Relaxed structures: Pd3Au3Ga2

In Pd3Au3Ga2, one Pd atom in 9 was replaced by Li, Ni or Zn. All runs used one cell of 24 atoms, in which the atoms and the lattice relaxed.

Pd3Au3Ga2 (P-62m), relaxed in r2SCAN:
{"group": "P-62m", "cell": {"a": 6.994, "c": 2.992}, "sites": [["Au", "3g", 0, 0.2365, 0.5], ["Ga", "2d", "1/3", "2/3", 0.5], ["Pd", "3f", 0, 0.5985, 0]]}

Pd3Au3Ga2 (P-62m), relaxed in PBEsol:
{"group": "P-62m", "cell": {"a": 7.057, "c": 2.865}, "sites": [["Au", "3g", 0, 0.766, 0.5], ["Ga", "2d", "1/3", "2/3", 0.5], ["Pd", "3f", 0, 0.4023, 0]]}

Pd3Au3Ga2 (P-62m), relaxed in r2SCAN+rVV10:
{"group": "P-62m", "cell": {"a": 6.975, "c": 2.963}, "sites": [["Au", "3g", 0, 0.236, 0.5], ["Ga", "2d", "1/3", "2/3", 0.5], ["Pd", "3f", 0, 0.5984, 0]]}

Pd3Au3Ga2 (P-62m), relaxed in HSE06:
{"group": "P-62m", "cell": {"a": 6.993, "c": 3.001}, "sites": [["Au", "3g", 0, 0.7638, 0.5], ["Ga", "2d", "1/3", "2/3", 0.5], ["Pd", "3f", 0, 0.4034, 0]]}

Li substituting for Pd in Pd3Au3Ga2 (P-62m), 1 in 9, relaxed in r2SCAN:
{"group": "Amm2", "cell": {"a": 9.028, "b": 12.175, "c": 6.907}, "sites": [["Au", "2b", 0.5, 0, 0.761], ["Au", "4c", 0.1615, 0, 0.7545], ["Au", "4e", 0.5, 0.1173, 0.1201], ["Au", "8f", 0.1649, 0.1155, 0.1235], ["Ga", "4e", 0.5, 0.1667, 0.4969], ["Ga", "8f", 0.17, 0.1702, 0.5028], ["Li", "2a", 0, 0, 0.3811], ["Pd", "4c", 0.3302, 0, 0.4031], ["Pd", "4d", 0, 0.2029, 0.8028], ["Pd", "8f", 0.335, 0.1983, 0.7996]]}

Li substituting for Pd in Pd3Au3Ga2 (P-62m), 1 in 9, relaxed in PBEsol:
{"group": "Amm2", "cell": {"a": 8.847, "b": 12.139, "c": 6.902}, "sites": [["Au", "2b", 0.5, 0, 0.7621], ["Au", "4c", 0.163, 0, 0.7572], ["Au", "4e", 0.5, 0.1169, 0.1198], ["Au", "8f", 0.1651, 0.1155, 0.1227], ["Ga", "4e", 0.5, 0.1666, 0.4969], ["Ga", "8f", 0.1693, 0.1695, 0.5021], ["Li", "2a", 0, 0, 0.3817], ["Pd", "4c", 0.33, 0, 0.4032], ["Pd", "4d", 0, 0.2022, 0.8023], ["Pd", "8f", 0.3349, 0.1986, 0.7996]]}

Li substituting for Pd in Pd3Au3Ga2 (P-62m), 1 in 9, relaxed in r2SCAN+rVV10:
{"group": "Amm2", "cell": {"a": 8.937, "b": 12.138, "c": 6.89}, "sites": [["Au", "2b", 0.5, 0, 0.7617], ["Au", "4c", 0.1621, 0, 0.7557], ["Au", "4e", 0.5, 0.1172, 0.1199], ["Au", "8f", 0.1648, 0.1154, 0.1231], ["Ga", "4e", 0.5, 0.1667, 0.4971], ["Ga", "8f", 0.1694, 0.1697, 0.5024], ["Li", "2a", 0, 0, 0.3815], ["Pd", "4c", 0.3303, 0, 0.4032], ["Pd", "4d", 0, 0.2026, 0.8024], ["Pd", "8f", 0.3347, 0.1986, 0.7996]]}

Li substituting for Pd in Pd3Au3Ga2 (P-62m), 1 in 9, relaxed in HSE06:
{"group": "Amm2", "cell": {"a": 9.03, "b": 12.195, "c": 6.919}, "sites": [["Au", "2b", 0.5, 0, 0.7611], ["Au", "4c", 0.1617, 0, 0.7561], ["Au", "4e", 0.5, 0.117, 0.1197], ["Au", "8f", 0.1654, 0.1155, 0.1229], ["Ga", "4e", 0.5, 0.1663, 0.4968], ["Ga", "8f", 0.1697, 0.1702, 0.5035], ["Li", "2a", 0, 0, 0.3799], ["Pd", "4c", 0.3294, 0, 0.4049], ["Pd", "4d", 0, 0.2038, 0.8024], ["Pd", "8f", 0.3351, 0.1996, 0.7985]]}

Ni substituting for Pd in Pd3Au3Ga2 (P-62m), 1 in 9, relaxed in r2SCAN:
{"group": "Amm2", "cell": {"a": 8.901, "b": 12.118, "c": 6.962}, "sites": [["Au", "2b", 0.5, 0, 0.7639], ["Au", "4c", 0.1639, 0, 0.7591], ["Au", "4e", 0.5, 0.1184, 0.118], ["Au", "8f", 0.1632, 0.1163, 0.1213], ["Ga", "4e", 0.5, 0.1671, 0.5011], ["Ga", "8f", 0.1618, 0.1634, 0.4985], ["Ni", "2a", 0, 0, 0.3967], ["Pd", "4c", 0.3325, 0, 0.4013], ["Pd", "4d", 0, 0.2007, 0.8009], ["Pd", "8f", 0.3312, 0.2012, 0.7999]]}

Ni substituting for Pd in Pd3Au3Ga2 (P-62m), 1 in 9, relaxed in PBEsol:
{"group": "Amm2", "cell": {"a": 8.558, "b": 12.212, "c": 7.013}, "sites": [["Au", "2b", 0.5, 0, 0.7656], ["Au", "4c", 0.165, 0, 0.7619], ["Au", "4e", 0.5, 0.1171, 0.1172], ["Au", "8f", 0.1643, 0.1155, 0.1198], ["Ga", "4e", 0.5, 0.1666, 0.5009], ["Ga", "8f", 0.1622, 0.1631, 0.4987], ["Ni", "2a", 0, 0, 0.3967], ["Pd", "4c", 0.3311, 0, 0.4018], ["Pd", "4d", 0, 0.2012, 0.8007], ["Pd", "8f", 0.3319, 0.2018, 0.7997]]}

Ni substituting for Pd in Pd3Au3Ga2 (P-62m), 1 in 9, relaxed in r2SCAN+rVV10:
{"group": "Amm2", "cell": {"a": 8.804, "b": 12.094, "c": 6.948}, "sites": [["Au", "2b", 0.5, 0, 0.7643], ["Au", "4c", 0.1641, 0, 0.7599], ["Au", "4e", 0.5, 0.1181, 0.1177], ["Au", "8f", 0.1636, 0.1161, 0.1209], ["Ga", "4e", 0.5, 0.167, 0.5011], ["Ga", "8f", 0.1618, 0.1632, 0.4985], ["Ni", "2a", 0, 0, 0.3966], ["Pd", "4c", 0.3323, 0, 0.4015], ["Pd", "4d", 0, 0.2008, 0.8009], ["Pd", "8f", 0.3314, 0.2014, 0.7998]]}

Ni substituting for Pd in Pd3Au3Ga2 (P-62m), 1 in 9, relaxed in HSE06:
{"group": "Amm2", "cell": {"a": 8.95, "b": 12.104, "c": 6.96}, "sites": [["Au", "2b", 0.5, 0, 0.7637], ["Au", "4c", 0.1638, 0, 0.76], ["Au", "4e", 0.5, 0.1182, 0.1178], ["Au", "8f", 0.1633, 0.1164, 0.1211], ["Ga", "4e", 0.5, 0.1671, 0.5008], ["Ga", "8f", 0.162, 0.1633, 0.4984], ["Ni", "2a", 0, 0, 0.401], ["Pd", "4c", 0.3326, 0, 0.4029], ["Pd", "4d", 0, 0.2016, 0.7998], ["Pd", "8f", 0.3314, 0.202, 0.7988]]}

Zn substituting for Pd in Pd3Au3Ga2 (P-62m), 1 in 9, relaxed in r2SCAN:
{"group": "Amm2", "cell": {"a": 8.948, "b": 12.244, "c": 6.952}, "sites": [["Au", "2b", 0.5, 0, 0.7613], ["Au", "4c", 0.1625, 0, 0.7571], ["Au", "4e", 0.5, 0.1166, 0.1217], ["Au", "8f", 0.1672, 0.1169, 0.1204], ["Ga", "4e", 0.5, 0.1657, 0.4983], ["Ga", "8f", 0.1687, 0.1705, 0.505], ["Pd", "4c", 0.3264, 0, 0.4039], ["Pd", "4d", 0, 0.202, 0.8037], ["Pd", "8f", 0.3352, 0.1992, 0.8006], ["Zn", "2a", 0, 0, 0.3656]]}

Zn substituting for Pd in Pd3Au3Ga2 (P-62m), 1 in 9, relaxed in PBEsol:
{"group": "Amm2", "cell": {"a": 8.748, "b": 12.233, "c": 6.954}, "sites": [["Au", "2b", 0.5, 0, 0.7624], ["Au", "4c", 0.1639, 0, 0.7599], ["Au", "4e", 0.5, 0.116, 0.1212], ["Au", "8f", 0.1673, 0.1168, 0.1197], ["Ga", "4e", 0.5, 0.1654, 0.4978], ["Ga", "8f", 0.1685, 0.1705, 0.5043], ["Pd", "4c", 0.3255, 0, 0.4043], ["Pd", "4d", 0, 0.2015, 0.803], ["Pd", "8f", 0.3353, 0.1993, 0.8003], ["Zn", "2a", 0, 0, 0.368]]}

Zn substituting for Pd in Pd3Au3Ga2 (P-62m), 1 in 9, relaxed in r2SCAN+rVV10:
{"group": "Amm2", "cell": {"a": 8.851, "b": 12.214, "c": 6.937}, "sites": [["Au", "2b", 0.5, 0, 0.7621], ["Au", "4c", 0.1631, 0, 0.7583], ["Au", "4e", 0.5, 0.1164, 0.1213], ["Au", "8f", 0.167, 0.1167, 0.1202], ["Ga", "4e", 0.5, 0.1657, 0.4982], ["Ga", "8f", 0.1684, 0.1704, 0.5044], ["Pd", "4c", 0.3265, 0, 0.4042], ["Pd", "4d", 0, 0.2018, 0.803], ["Pd", "8f", 0.335, 0.1994, 0.8003], ["Zn", "2a", 0, 0, 0.3685]]}

Zn substituting for Pd in Pd3Au3Ga2 (P-62m), 1 in 9, relaxed in HSE06:
{"group": "Amm2", "cell": {"a": 8.95, "b": 12.273, "c": 6.967}, "sites": [["Au", "2b", 0.5, 0, 0.7614], ["Au", "4c", 0.1626, 0, 0.7579], ["Au", "4e", 0.5, 0.1163, 0.1215], ["Au", "8f", 0.1673, 0.1164, 0.1195], ["Ga", "4e", 0.5, 0.1653, 0.4982], ["Ga", "8f", 0.1697, 0.1716, 0.5058], ["Pd", "4c", 0.3253, 0, 0.4056], ["Pd", "4d", 0, 0.2033, 0.8026], ["Pd", "8f", 0.3354, 0.2004, 0.7995], ["Zn", "2a", 0, 0, 0.3678]]}
